Computed properties of BiInAsSb (R3m)

BiInAsSb was modelled from BiAlAsSb (R3m; itself made from GeSb by substitution) by replacing Al by In.

Structure relaxed by PBEsol in a DFT program. Relaxed separately: the machine-learned potential MACE-MPA-0.

Computing times, on virtual CPUs of a shared Intel Xeon (Granite Rapids) server
Method | k-points | One run
PBEsol | 10×10×10 | 2.5 min on 1 CPU
r2SCAN+SOC | 10×10×10 | 6.3 min on 2 CPUs
MACE-MPA-0 | n/a | under 1 s on 1 CPU
One run is the wall time to compute the 4-atom cell from scratch, at fixed geometry with those k-points, plus any analysis of its bands, orbitals and charges, which differs between methods.

The density of states is a broadened average over interpolated bands, and can be 20% or more from the value at the Fermi level itself. The Fermi velocity is from interpolated bands, which at times puts it 10 to 20% too low.

The crystal is trigonal, R3m (No. 160, hexagonal axes), with a = 4.124 Å, c = 21.902 Å. Its sites are In 3a (0, 0, 0.4959); As 3a (0, 0, 0.0032); Sb 3a (0, 0, 0.7451); Bi 3a (0, 0, 0.2559).

Formation energy (eV/atom): PBEsol gives 0.070, MACE-MPA-0 gives 0.064
Volume per atom (Å³): PBEsol gives 26.88, MACE-MPA-0 gives 28.31
Bulk modulus (GPa): MACE-MPA-0 gives 43
Density of states at E_F (states/eV per atom): PBEsol gives 0.57
Mean Fermi velocity (10⁵ m/s): PBEsol gives 9.6

It has no band gap in PBEsol. With 14×14×14 k-points in place of 10×10×10, PBEsol gives a mean Fermi velocity of 10.5 × 10⁵ m/s.

At 0 K, MACE-MPA-0 finds no imaginary vibration in a supercell of 16 atoms. In PBEsol it is unstable against its elements.